Crystal record: Zr3Pt4Sb4 (I-42m)

The starting structure is a calculated one from the Open Quantum Materials Database.

How was it computed?
r2SCAN: meta-GGA DFT (our DFT code), gave the structure
G0W0@HSE06: many-body GW (VASP), at the r2SCAN geometry

Computing times, on virtual CPUs of a shared AMD EPYC server
Method | k-points | One run
r2SCAN (our DFT code) | 6×6×6 | 2.1 min on 1 CPU
DD-RSH-CAM (VASP) | 3×3×3 | not given
HSE06 (VASP) | 3×3×3 | not given
G0W0@HSE06 (VASP) | 2×2×2 | not given
evGW@r2SCAN (VASP) | 2×2×2 | not given
One run is the wall time to compute the 11-atom cell from scratch, at fixed geometry with those k-points, plus any analysis of its bands, orbitals and charges, which differs between methods. One run of DD-RSH-CAM (VASP) leaves out the run for its permittivity.

The G0W0@HSE06 gap is rough, as its basis and k-mesh aren't fully converged. Spin-orbit coupling is left out of the properties listed below, though the crystal holds Pt and Sb. For the thermal conductivity, force constants were fitted to randomly displaced supercells, with k-meshes of their own, for the phonons' Boltzmann equation with three-phonon, four-phonon and isotope scattering. The crystal is perfect, ordered and at its 0 K volume, and conduction and scattering by electrons are left out. With r2SCAN or PBEsol, half of about 90 measured crystals came within a fifth and nine in ten within a factor of 2, not counting the softest and most anharmonic, for which no value is given. A learned potential lacks long-range dipole forces, and is typically 10 to 25% from DFT.

Where are the atoms?
The crystal is tetragonal (I-42m). Its primitive cell in POSCAR format:
Zr3Pt4Sb4
1.0
-3.1908 3.1908 6.2685
3.1908 -3.1908 6.2685
3.1908 3.1908 -6.2685
Zr Sb Pt
3 4 4
Direct
0 0 0
0.25 0.75 0.5
0.75 0.25 0.5
0 0.5 0.5
0.5 0 0.5
0.2659 0.2659 0
0.7341 0.7341 0
0.8953 0.3663 0
0.6337 0.6337 0.529
0.3663 0.8953 0
0.1047 0.1047 0.471

What does the calculation predict?
Property | Method and value
Band gap (eV) | r2SCAN gives 1.21, G0W0@HSE06 gives 1.50
Formation energy (eV/atom) | r2SCAN gives −1.022
Volume per atom (Å³) | r2SCAN gives 23.21
Mean lattice thermal conductivity at 300 K (W/(m K)) | r2SCAN gives 7.98

In r2SCAN the gap is indirect; the valence edge is mainly Sb p and Zr d. evGW@r2SCAN tends to overestimate gaps. The self-consistent evGW@r2SCAN in the program VASP gives a band gap of 1.43 eV. The machine-learned potential PET-MAD-S 1.6 disagrees on the mean lattice thermal conductivity at 300 K, giving 5.33 W/(m K).

What is known of its stability?
At 0 K, r2SCAN finds no imaginary vibration at the zone centre.